BePbSn2Se4 (P2/m)

This crystal was modelled from MgPbSn2Se4 (P2/m) by replacing Mg by Be.

Method
r2SCAN: meta-GGA DFT (VASP), gave the structure
PBEsol: plane-wave DFT (VASP), relaxed for itself
MACE-MPA-0: machine-learned potential, relaxed for itself

Computing times, on virtual CPUs of a shared Intel Xeon server
Method | k-points | One run
r2SCAN (VASP) | 5×8×5 | 4.4 min on 4 CPUs
PBEsol (VASP) | 5×8×5 | 3.6 min on 1 CPU
HSE06 (VASP) | 6×8×6 | 39 min on 16 CPUs
MACE-MPA-0 | n/a | under 1 s on 1 CPU
One run is the wall time to compute the 8-atom cell from scratch, at fixed geometry with those k-points, plus any analysis of its bands, orbitals and charges, which differs between methods. HSE06 (VASP) takes its exact exchange from every second k-point along each axis.

A machine-learned potential finds that this structure, once disturbed, distorts and gains at least 176 meV per atom. Optical values are for the mean permittivity over polarisations, from direct transitions, broadened by 0.1 eV or more, and lack excitons, local fields and phonons. They have a k-mesh of their own (8×12×8), which can leave them a few per cent off. Free electrons have Gaussian fillings of 0.2 eV here, and an assumed damping of 0.1 eV. In tests on known metals, the reflectance of orange or red light was typically 5 points off, but up to 30 in coloured ones such as copper and gold. In tests on known crystals, the index and extinction at 193 nm were typically 0.1 off, and at times 0.6. The density of states is a broadened average over interpolated bands, and can be 20% or more from the value at the Fermi level itself.

Structure
The crystal is monoclinic (P2/m). Its primitive cell in extended XYZ format, in Å:
8
Lattice="7.3496 0 0.0124 0 3.8995 0 -2.4394 0 7.0217" pbc="T T T"
Be -1.22 1.95 3.511
Se -0.268 0 4.824
Se 5.178 0 2.21
Se 1.316 1.95 1.771
Se 3.594 1.95 5.264
Sn 3.675 1.95 0.006
Sn 2.455 0 3.517
Pb 0 0 0

Properties
Formation energy (eV/atom): r2SCAN gives −0.309, PBEsol gives −0.298, MACE-MPA-0 gives −0.291
Volume per atom (Å³): r2SCAN gives 25.17, PBEsol gives 23.99, MACE-MPA-0 gives 25.13
Reflectance at 589 nm (%): r2SCAN gives 51.2, PBEsol gives 56.3
Refractive index at 589 nm: r2SCAN gives 4.52, PBEsol gives 4.90
Extinction coefficient at 193 nm: r2SCAN gives 1.72, PBEsol gives 1.75
Density of states at E_F (states/eV per atom): r2SCAN gives 0.13, PBEsol gives 0.18

It has no band gap in r2SCAN, and the states at the Fermi level are mainly Se p and Sn p. It has none in HSE06 either.

Stability
At 0 K, MACE-MPA-0 finds it unstable, with imaginary vibration at the zone centre (down to 202i cm⁻¹).